Computed properties of TaPdGe2 (P4/nmm)

TaPdGe2 was built from TaCuGe2 (P4/nmm) by replacing Cu by Pd.

The geometry is from r2SCAN (500 eV cutoff) under symmetry constraints. Values from the hybrid HSE06 and PBEsol follow a separate relaxation.

Computing times, on virtual CPUs of a shared AMD EPYC server
Method | k-points | One run
r2SCAN | 10×10×4 | 88 s on 1 CPU
PBEsol | 10×10×4 | 50 s on 1 CPU
r2SCAN+SOC | 10×10×4 | 86 s on 2 CPUs
HSE06 | 8×8×3 | 65 s on 4 CPUs
One run is the wall time to compute the 8-atom cell from scratch, at fixed geometry with those k-points, plus any analysis of its bands, orbitals and charges, which differs between methods.

The resistivity is only the part that phonons cause in a perfect, ordered crystal, by the Boltzmann equation with harmonic phonons and no thermal expansion. In tests, half of 74 compounds measured 1.1 to 2 times r2SCAN's value, or 1.2 to 2.1 times PBEsol's, in part from their defects. A quarter measured more, carbides often several times as much, and a few about a third less than was computed. Spin-orbit coupling is left out, and can matter with Ta: in tests with Ta, W, Re, Ir and Pt, leaving it out put the resistivity 4 to 36% low. The mean over directions is the inverse of the mean conductivity, and is near a polycrystal's value. HSE06 tends to make a metal's bands too wide and its moments too large, so a GGA is often nearer to measurement.

The crystal is tetragonal (P4/nmm). Its primitive cell in POSCAR format:
TaPdGe2
1.0
3.7606 0 0
0 3.7606 0
0 0 9.0652
Pd Ge Ta
2 4 2
Direct
0 0 0
0.5 0.5 0
0 0 0.5
0.5 0.5 0.5
0.5 0 0.808
0 0.5 0.192
0.5 0 0.2784
0 0.5 0.7216

At 0 K, r2SCAN finds no imaginary vibration in a supercell of 256 atoms.

Property | Method and value
Formation energy (eV/atom) | r2SCAN gives −0.233, HSE06 gives −0.335, PBEsol gives −0.320
Volume per atom (Å³) | r2SCAN gives 16.02, HSE06 gives 15.95, PBEsol gives 15.75
Resistivity from phonons at 300 K (mean over directions), in μΩ cm | r2SCAN gives 65.8, PBEsol gives 53.3
Bulk modulus (GPa) | HSE06 gives 168, PBEsol gives 169

It has no band gap in r2SCAN, and the states at the Fermi level are mainly Ta d and Pd d. It has none in HSE06 either.